Trigonal Na2Li2AsBr from first principles

This crystal was built from K2Li2AsCl (R3m; itself made from Li2S by substitution) by replacing Cl by Br, then replacing K by Na.

Method
Structure relaxed by PBEsol in the program VASP. Also run on that structure: the hybrid HSEsol (our DFT code). Relaxed separately: the machine-learned potential PET-MAD-S 1.6 and PBE (our DFT code).

Computing times, on virtual CPUs of a shared Intel Xeon (Granite Rapids) server
Method | k-points | One run
PBEsol (VASP) | 6×6×6 | not given
PBE (our DFT code) | 6×6×6 | 12 s on 1 CPU
HSEsol (our DFT code) | 3×3×3 | 58 s on 1 CPU
PET-MAD-S 1.6 | n/a | under 1 s on 1 CPU
One run is the wall time to compute the 6-atom cell from scratch, at fixed geometry with those k-points, plus any analysis of its bands, orbitals and charges, which differs between methods.

A machine-learned potential finds that this structure, once disturbed, distorts and gains at least 35 meV per atom. The formation energy's elemental references include the Br2 molecule.

Structure
data_Na2Li2AsBr
_symmetry_space_group_name_H-M 'R3m'
_symmetry_Int_Tables_number 160
_cell_length_a 4.673
_cell_length_b 4.673
_cell_length_c 24.017
_cell_angle_alpha 90
_cell_angle_beta 90
_cell_angle_gamma 120
loop_
_atom_site_label
_atom_site_fract_x
_atom_site_fract_y
_atom_site_fract_z
Li1 0 0 0.3449
Li2 0 0 0.8967
Br1 0 0 0.5098
Na1 0 0 0.1128
Na2 0 0 0.6368
As1 0 0 0.9989

Properties
Property | Method and value
Band gap (eV) | PBEsol gives 0.02, HSEsol gives 0.59, PBE gives 0.12
Formation energy (eV/atom) | PBEsol gives −0.801, PET-MAD-S 1.6 gives −0.968, PBE gives −0.813
Volume per atom (Å³) | PBEsol gives 25.24, PET-MAD-S 1.6 gives 25.45, PBE gives 26.18

The PBEsol gap is so narrow that the bands may be crossed or inverted.

Stability
At 0 K, PET-MAD-S 1.6 finds a vibration that is very soft or unstable.